Relaxed structures: Hf2ZrSiSe8

Hydrostatic pressure was applied to Hf2ZrSiSe8. The atoms and the lattice relaxed at each pressure.

Hf2ZrSiSe8 (Amm2), unstable to distortion according to a learned potential, relaxed in PBE+D3(BJ) (GPAW):
{"group": "Amm2", "cell": {"a": 5.224, "b": 7.427, "c": 15.294}, "sites": [["Hf", "4d", 0, 0.2483, 0.7914], ["Se", "2a", 0, 0, 0.1786], ["Se", "2a", 0, 0, 0.4259], ["Se", "2a", 0, 0, 0.6765], ["Se", "2a", 0, 0, 0.9256], ["Se", "4e", 0.5, 0.2258, 0.0634], ["Se", "4e", 0.5, 0.2324, 0.8309], ["Si", "2b", 0.5, 0, 0.9554], ["Zr", "2b", 0.5, 0, 0.4667]]}

Hf2ZrSiSe8 (Amm2), at 0.5 GPa, relaxed in PBE+D3(BJ) (GPAW):
{"group": "Amm2", "cell": {"a": 5.22, "b": 7.418, "c": 15.06}, "sites": [["Hf", "4d", 0, 0.2485, 0.7908], ["Se", "2a", 0, 0, 0.1762], ["Se", "2a", 0, 0, 0.4268], ["Se", "2a", 0, 0, 0.6741], ["Se", "2a", 0, 0, 0.9266], ["Se", "4e", 0.5, 0.2252, 0.0656], ["Se", "4e", 0.5, 0.2323, 0.8299], ["Si", "2b", 0.5, 0, 0.9557], ["Zr", "2b", 0.5, 0, 0.4679]]}

Hf2ZrSiSe8 (Amm2), at 1 GPa, relaxed in PBE+D3(BJ) (GPAW):
{"group": "Amm2", "cell": {"a": 5.215, "b": 7.405, "c": 14.889}, "sites": [["Hf", "4d", 0, 0.2486, 0.7903], ["Se", "2a", 0, 0, 0.1743], ["Se", "2a", 0, 0, 0.4276], ["Se", "2a", 0, 0, 0.6723], ["Se", "2a", 0, 0, 0.9275], ["Se", "4e", 0.5, 0.2249, 0.0673], ["Se", "4e", 0.5, 0.2323, 0.8292], ["Si", "2b", 0.5, 0, 0.9561], ["Zr", "2b", 0.5, 0, 0.4687]]}

Hf2ZrSiSe8 (Amm2), at 1.5 GPa, relaxed in PBE+D3(BJ) (GPAW):
{"group": "Amm2", "cell": {"a": 5.209, "b": 7.39, "c": 14.75}, "sites": [["Hf", "4d", 0, 0.2488, 0.7899], ["Se", "2a", 0, 0, 0.1727], ["Se", "2a", 0, 0, 0.4281], ["Se", "2a", 0, 0, 0.6708], ["Se", "2a", 0, 0, 0.9282], ["Se", "4e", 0.5, 0.2247, 0.0687], ["Se", "4e", 0.5, 0.2324, 0.8286], ["Si", "2b", 0.5, 0, 0.9565], ["Zr", "2b", 0.5, 0, 0.4693]]}
